Relaxed structures: In2GaAs3

In In2GaAs3, every Ga atom was replaced by B or Al. Each began in the structure of In2GaAs3, and the atoms and the lattice relaxed within its symmetry.

In2GaAs3 (P3m1), relaxed in PBE+D3(BJ) (CP2K):
{"group": "P3m1", "cell": {"a": 4.231, "c": 10.412}, "sites": [["As", "1a", 0, 0, 0.9875], ["As", "1b", "1/3", "2/3", 0.6787], ["As", "1c", "2/3", "1/3", 0.3315], ["Ga", "1a", 0, 0, 0.7511], ["In", "1b", "1/3", "2/3", 0.4233], ["In", "1c", "2/3", "1/3", 0.0779]]}

In2BAs3 (P3m1), relaxed in PBE+D3(BJ) (CP2K):
{"group": "P3m1", "cell": {"a": 4.022, "c": 10.113}, "sites": [["As", "1a", 0, 0, 0.9603], ["As", "1b", "1/3", "2/3", 0.6982], ["As", "1c", "2/3", "1/3", 0.327], ["B", "1a", 0, 0, 0.7573], ["In", "1b", "1/3", "2/3", 0.4373], ["In", "1c", "2/3", "1/3", 0.0698]]}

In2AlAs3 (P3m1), held on the lattice of In2GaAs3, relaxed in PBEsol (VASP):
{"group": "P3m1", "cell": {"a": 4.208, "c": 10.332}, "sites": [["Al", "1a", 0, 0, 0.7494], ["As", "1a", 0, 0, 0.987], ["As", "1b", "1/3", "2/3", 0.6797], ["As", "1c", "2/3", "1/3", 0.3322], ["In", "1b", "1/3", "2/3", 0.4236], ["In", "1c", "2/3", "1/3", 0.0781]]}

In2AlAs3 (P3m1), held on the lattice of In2GaAs3, relaxed in PBE+D3(BJ) (CP2K):
{"group": "P3m1", "cell": {"a": 4.233, "c": 10.403}, "sites": [["Al", "1a", 0, 0, 0.7497], ["As", "1a", 0, 0, 0.9859], ["As", "1b", "1/3", "2/3", 0.6806], ["As", "1c", "2/3", "1/3", 0.332], ["In", "1b", "1/3", "2/3", 0.4242], ["In", "1c", "2/3", "1/3", 0.0776]]}
